Relaxed structures: Pd2Al3

In Pd2Al3, one Pd atom in 18 was replaced by Li, Cd or In. All runs used one cell of 45 atoms, in which the atoms and the lattice relaxed.

Pd2Al3 (P-3m1), relaxed in HISS:
{"group": "P-3m1", "cell": {"a": 4.209, "c": 5.152}, "sites": [["Al", "1a", 0, 0, 0], ["Al", "2d", "1/3", "2/3", 0.6454], ["Pd", "2d", "1/3", "2/3", 0.1548]]}

Li substituting for Pd in Pd2Al3 (P-3m1), 1 in 18, relaxed in r2SCAN:
{"group": "R3m", "cell": {"a": 12.667, "c": 15.47}, "sites": [["Al", "3a", 0, 0, 0.3257], ["Al", "3a", 0, 0, 0.6591], ["Al", "3a", 0, 0, 0.9915], ["Al", "9b", 0.1068, 0.5534, 0.8969], ["Al", "9b", 0.1111, 0.5556, 0.2293], ["Al", "9b", 0.1111, 0.2222, 0.8968], ["Al", "9b", 0.2205, 0.441, 0.7716], ["Al", "9b", 0.2219, 0.4438, 0.4454], ["Al", "9b", 0.2221, 0.4442, 0.1115], ["Al", "18c", 0.0004, 0.3334, 0.6605], ["Li", "3a", 0, 0, 0.1553], ["Pd", "3a", 0, 0, 0.4964], ["Pd", "3a", 0, 0, 0.8298], ["Pd", "9b", 0.109, 0.2181, 0.0619], ["Pd", "9b", 0.1102, 0.2205, 0.7255], ["Pd", "9b", 0.111, 0.2219, 0.3922], ["Pd", "18c", 0.0008, 0.3337, 0.8309]]}

Li substituting for Pd in Pd2Al3 (P-3m1), 1 in 18, relaxed in PBEsol:
{"group": "R3m", "cell": {"a": 12.632, "c": 15.432}, "sites": [["Al", "3a", 0, 0, 0.3253], ["Al", "3a", 0, 0, 0.659], ["Al", "3a", 0, 0, 0.9916], ["Al", "9b", 0.1073, 0.5537, 0.897], ["Al", "9b", 0.1111, 0.5555, 0.5636], ["Al", "9b", 0.1111, 0.2222, 0.5627], ["Al", "9b", 0.2207, 0.4414, 0.7721], ["Al", "9b", 0.2219, 0.4439, 0.4454], ["Al", "9b", 0.2221, 0.4442, 0.1115], ["Al", "18c", 0.0003, 0.3333, 0.6603], ["Li", "3a", 0, 0, 0.1553], ["Pd", "3a", 0, 0, 0.4959], ["Pd", "3a", 0, 0, 0.8295], ["Pd", "9b", 0.1092, 0.2184, 0.0622], ["Pd", "9b", 0.1102, 0.2205, 0.7259], ["Pd", "9b", 0.111, 0.2219, 0.3926], ["Pd", "18c", 0.0008, 0.3337, 0.8304]]}

Li substituting for Pd in Pd2Al3 (P-3m1), 1 in 18, relaxed in HSE06:
{"group": "R3m", "cell": {"a": 12.665, "c": 15.46}, "sites": [["Al", "3a", 0, 0, 0.3256], ["Al", "3a", 0, 0, 0.659], ["Al", "3a", 0, 0, 0.9914], ["Al", "9b", 0.1071, 0.5536, 0.897], ["Al", "9b", 0.1111, 0.5555, 0.5636], ["Al", "9b", 0.1111, 0.5555, 0.2294], ["Al", "9b", 0.2205, 0.441, 0.7714], ["Al", "9b", 0.2219, 0.4438, 0.4455], ["Al", "9b", 0.2222, 0.4443, 0.1115], ["Al", "18c", 0.0003, 0.3333, 0.6604], ["Li", "3a", 0, 0, 0.1551], ["Pd", "3a", 0, 0, 0.496], ["Pd", "3a", 0, 0, 0.8294], ["Pd", "9b", 0.109, 0.218, 0.0625], ["Pd", "9b", 0.1102, 0.2204, 0.726], ["Pd", "9b", 0.111, 0.222, 0.3927], ["Pd", "18c", 0.0009, 0.3338, 0.8304]]}

Li substituting for Pd in Pd2Al3 (P-3m1), 1 in 18, relaxed in HISS:
{"group": "R3m", "cell": {"a": 12.645, "c": 15.429}, "sites": [["Al", "3a", 0, 0, 0.3259], ["Al", "3a", 0, 0, 0.6591], ["Al", "3a", 0, 0, 0.9913], ["Al", "9b", 0.107, 0.5535, 0.897], ["Al", "9b", 0.1111, 0.5555, 0.2294], ["Al", "9b", 0.1111, 0.2222, 0.8969], ["Al", "9b", 0.2205, 0.441, 0.7713], ["Al", "9b", 0.2219, 0.4438, 0.4455], ["Al", "9b", 0.2222, 0.4444, 0.1115], ["Al", "18c", 0.0004, 0.3334, 0.6604], ["Li", "3a", 0, 0, 0.155], ["Pd", "3a", 0, 0, 0.496], ["Pd", "3a", 0, 0, 0.8292], ["Pd", "9b", 0.109, 0.218, 0.0626], ["Pd", "9b", 0.1102, 0.2204, 0.7262], ["Pd", "9b", 0.111, 0.2219, 0.3928], ["Pd", "18c", 0.001, 0.3339, 0.8302]]}

Cd substituting for Pd in Pd2Al3 (P-3m1), 1 in 18, relaxed in r2SCAN:
{"group": "R3m", "cell": {"a": 12.722, "c": 15.498}, "sites": [["Al", "3a", 0, 0, 0.3337], ["Al", "3a", 0, 0, 0.6593], ["Al", "3a", 0, 0, 0.9882], ["Al", "9b", 0.0957, 0.5478, 0.8984], ["Al", "9b", 0.1103, 0.5552, 0.5627], ["Al", "9b", 0.111, 0.222, 0.5625], ["Al", "9b", 0.2179, 0.4358, 0.7681], ["Al", "9b", 0.2221, 0.4441, 0.4454], ["Al", "9b", 0.2221, 0.111, 0.4437], ["Al", "18c", 0.0009, 0.334, 0.6606], ["Cd", "3a", 0, 0, 0.166], ["Pd", "3a", 0, 0, 0.4982], ["Pd", "3a", 0, 0, 0.8288], ["Pd", "9b", 0.1093, 0.2187, 0.061], ["Pd", "9b", 0.1096, 0.2192, 0.7251], ["Pd", "9b", 0.1108, 0.5554, 0.0591], ["Pd", "18c", 0, 0.3332, 0.8306]]}

Cd substituting for Pd in Pd2Al3 (P-3m1), 1 in 18, relaxed in PBEsol:
{"group": "R3m", "cell": {"a": 12.686, "c": 15.461}, "sites": [["Al", "3a", 0, 0, 0.3333], ["Al", "3a", 0, 0, 0.6591], ["Al", "3a", 0, 0, 0.9881], ["Al", "9b", 0.0961, 0.5481, 0.8985], ["Al", "9b", 0.1103, 0.5551, 0.5629], ["Al", "9b", 0.111, 0.2221, 0.5626], ["Al", "9b", 0.2181, 0.4361, 0.7684], ["Al", "9b", 0.2221, 0.4441, 0.4454], ["Al", "9b", 0.2221, 0.1111, 0.4437], ["Al", "18c", 0.0009, 0.334, 0.6604], ["Cd", "3a", 0, 0, 0.1658], ["Pd", "3a", 0, 0, 0.4977], ["Pd", "3a", 0, 0, 0.8284], ["Pd", "9b", 0.1094, 0.2189, 0.0614], ["Pd", "9b", 0.1095, 0.219, 0.7255], ["Pd", "9b", 0.1108, 0.5554, 0.0596], ["Pd", "18c", 0.0001, 0.3336, 0.4969]]}

Cd substituting for Pd in Pd2Al3 (P-3m1), 1 in 18, relaxed in HSE06:
{"group": "R3m", "cell": {"a": 12.727, "c": 15.483}, "sites": [["Al", "3a", 0, 0, 0.3338], ["Al", "3a", 0, 0, 0.6593], ["Al", "3a", 0, 0, 0.9877], ["Al", "9b", 0.0952, 0.5476, 0.8986], ["Al", "9b", 0.1102, 0.5551, 0.5629], ["Al", "9b", 0.111, 0.222, 0.5626], ["Al", "9b", 0.2177, 0.4354, 0.7676], ["Al", "9b", 0.2221, 0.4441, 0.4455], ["Al", "9b", 0.2221, 0.111, 0.4435], ["Al", "18c", 0.0009, 0.3341, 0.6606], ["Cd", "3a", 0, 0, 0.1655], ["Pd", "3a", 0, 0, 0.4977], ["Pd", "3a", 0, 0, 0.8282], ["Pd", "9b", 0.1092, 0.2184, 0.0617], ["Pd", "9b", 0.1096, 0.2191, 0.7257], ["Pd", "9b", 0.1108, 0.5554, 0.0597], ["Pd", "18c", 0, 0.3334, 0.4968]]}

Cd substituting for Pd in Pd2Al3 (P-3m1), 1 in 18, relaxed in HISS:
{"group": "R3m", "cell": {"a": 12.707, "c": 15.449}, "sites": [["Al", "3a", 0, 0, 0.3337], ["Al", "3a", 0, 0, 0.6593], ["Al", "3a", 0, 0, 0.9876], ["Al", "9b", 0.0954, 0.5477, 0.8986], ["Al", "9b", 0.1103, 0.5551, 0.5628], ["Al", "9b", 0.111, 0.222, 0.5626], ["Al", "9b", 0.2177, 0.4353, 0.7676], ["Al", "9b", 0.2221, 0.4441, 0.4454], ["Al", "9b", 0.2221, 0.111, 0.4436], ["Al", "18c", 0.0009, 0.3341, 0.6606], ["Cd", "3a", 0, 0, 0.165], ["Pd", "3a", 0, 0, 0.4975], ["Pd", "3a", 0, 0, 0.828], ["Pd", "9b", 0.1092, 0.2183, 0.0619], ["Pd", "9b", 0.1096, 0.2192, 0.7259], ["Pd", "9b", 0.1109, 0.5554, 0.0599], ["Pd", "18c", 0.0001, 0.3333, 0.83]]}

In substituting for Pd in Pd2Al3 (P-3m1), 1 in 18, relaxed in r2SCAN:
{"group": "R3m", "cell": {"a": 12.743, "c": 15.507}, "sites": [["Al", "3a", 0, 0, 0.3362], ["Al", "3a", 0, 0, 0.6592], ["Al", "3a", 0, 0, 0.9861], ["Al", "9b", 0.0899, 0.545, 0.8992], ["Al", "9b", 0.1102, 0.5551, 0.5626], ["Al", "9b", 0.1109, 0.2219, 0.5623], ["Al", "9b", 0.2164, 0.4328, 0.7665], ["Al", "9b", 0.222, 0.444, 0.4453], ["Al", "9b", 0.2221, 0.1111, 0.4433], ["Al", "18c", 0.0014, 0.3344, 0.6609], ["In", "3a", 0, 0, 0.1664], ["Pd", "3a", 0, 0, 0.4988], ["Pd", "3a", 0, 0, 0.8283], ["Pd", "9b", 0.1084, 0.2168, 0.0619], ["Pd", "9b", 0.1091, 0.2182, 0.7248], ["Pd", "9b", 0.111, 0.5555, 0.0589], ["Pd", "18c", 0.0003, 0.3334, 0.4974]]}

In substituting for Pd in Pd2Al3 (P-3m1), 1 in 18, relaxed in PBEsol:
{"group": "R3m", "cell": {"a": 12.709, "c": 15.469}, "sites": [["Al", "3a", 0, 0, 0.3358], ["Al", "3a", 0, 0, 0.6591], ["Al", "3a", 0, 0, 0.9861], ["Al", "9b", 0.0901, 0.5451, 0.8993], ["Al", "9b", 0.1102, 0.5551, 0.5628], ["Al", "9b", 0.111, 0.2219, 0.5625], ["Al", "9b", 0.2166, 0.4332, 0.7667], ["Al", "9b", 0.222, 0.444, 0.4454], ["Al", "9b", 0.2222, 0.1111, 0.4432], ["Al", "18c", 0.0014, 0.3344, 0.6607], ["In", "3a", 0, 0, 0.1664], ["Pd", "3a", 0, 0, 0.4984], ["Pd", "3a", 0, 0, 0.8279], ["Pd", "9b", 0.1085, 0.2171, 0.0623], ["Pd", "9b", 0.109, 0.218, 0.7252], ["Pd", "9b", 0.1109, 0.5555, 0.0593], ["Pd", "18c", 0.0004, 0.3336, 0.497]]}

In substituting for Pd in Pd2Al3 (P-3m1), 1 in 18, relaxed in HSE06:
{"group": "R3m", "cell": {"a": 12.747, "c": 15.489}, "sites": [["Al", "3a", 0, 0, 0.3359], ["Al", "3a", 0, 0, 0.6592], ["Al", "3a", 0, 0, 0.9855], ["Al", "9b", 0.0896, 0.5448, 0.8994], ["Al", "9b", 0.1102, 0.5551, 0.5629], ["Al", "9b", 0.1109, 0.2218, 0.5625], ["Al", "9b", 0.2162, 0.4325, 0.7661], ["Al", "9b", 0.222, 0.444, 0.4453], ["Al", "9b", 0.2222, 0.1111, 0.4432], ["Al", "18c", 0.0014, 0.3345, 0.6608], ["In", "3a", 0, 0, 0.1658], ["Pd", "3a", 0, 0, 0.4983], ["Pd", "3a", 0, 0, 0.8276], ["Pd", "9b", 0.1082, 0.2163, 0.0627], ["Pd", "9b", 0.1091, 0.2182, 0.7254], ["Pd", "9b", 0.1111, 0.5555, 0.0594], ["Pd", "18c", 0.0003, 0.3334, 0.497]]}

In substituting for Pd in Pd2Al3 (P-3m1), 1 in 18, relaxed in HISS:
{"group": "R3m", "cell": {"a": 12.727, "c": 15.452}, "sites": [["Al", "3a", 0, 0, 0.3356], ["Al", "3a", 0, 0, 0.6592], ["Al", "3a", 0, 0, 0.9854], ["Al", "9b", 0.09, 0.545, 0.8994], ["Al", "9b", 0.1103, 0.5551, 0.5628], ["Al", "9b", 0.1109, 0.2218, 0.5625], ["Al", "9b", 0.2162, 0.4324, 0.7662], ["Al", "9b", 0.222, 0.444, 0.4453], ["Al", "9b", 0.2222, 0.1111, 0.4433], ["Al", "18c", 0.0013, 0.3345, 0.6609], ["In", "3a", 0, 0, 0.1653], ["Pd", "3a", 0, 0, 0.498], ["Pd", "3a", 0, 0, 0.8274], ["Pd", "9b", 0.1081, 0.2161, 0.063], ["Pd", "9b", 0.1092, 0.2184, 0.7257], ["Pd", "9b", 0.1111, 0.2222, 0.3929], ["Pd", "18c", 0.0002, 0.3334, 0.4968]]}
